Crystal record: W4CS (I-4m2)

The starting structure is that of Mo2N (I4_1/amd), with N replaced by equal parts of C and S and Mo replaced by W in one ordered arrangement.

Method
PBE: plane-wave DFT (Quantum ESPRESSO), gave the structure
PET-MAD-S 1.6: machine-learned potential, relaxed for itself
LAK: meta-GGA DFT (VASP), at the PBE geometry
PBEsol: plane-wave DFT (VASP), relaxed for itself

Computing times, on virtual CPUs of a shared server
Method | k-points | One run
PBE (Quantum ESPRESSO) | 10×10×10 | 3 min on 8 CPUs
PBEsol (VASP) | 10×10×10 | not given
LAK (VASP) | 10×10×10 | not given
PET-MAD-S 1.6 | n/a | under 1 s on 1 CPU
One run is the wall time to compute the 6-atom cell from scratch, at fixed geometry with those k-points, plus any analysis of its bands, orbitals and charges, which differs between methods.

A machine-learned potential finds that this structure, once disturbed, distorts and gains at least 225 meV per atom. The density of states is a broadened average over interpolated bands, and can be 20% or more from the value at the Fermi level itself. The formation energy's elemental references include diamond-cubic C and the S8 molecule.

Structure
data_W4CS
_symmetry_space_group_name_H-M 'I-4m2'
_symmetry_Int_Tables_number 119
_cell_length_a 4.566
_cell_length_b 4.566
_cell_length_c 8.118
_cell_angle_alpha 90
_cell_angle_beta 90
_cell_angle_gamma 90
loop_
_atom_site_label
_atom_site_fract_x
_atom_site_fract_y
_atom_site_fract_z
C1 0.5 0 0.25
S1 0 0 0.5
W1 0 0.5 0.0102
W2 0 0 0.2176

Properties
Property | PBE | PET-MAD-S 1.6 | LAK | PBEsol
Formation energy (eV/atom) | 0.486 | 0.549 | n/a | 0.438
Volume per atom (Å³) | 14.10 | 13.86 | n/a | 13.75
Density of states at E_F (states/eV per atom) | 0.61 | n/a | 0.54 | 0.59

It has no band gap in PBE, and the states at the Fermi level are mainly W d.

Stability
At 0 K, PET-MAD-S 1.6 finds it unstable, with imaginary vibration at the zone centre (down to 117i cm⁻¹). In PBE it is unstable against its elements.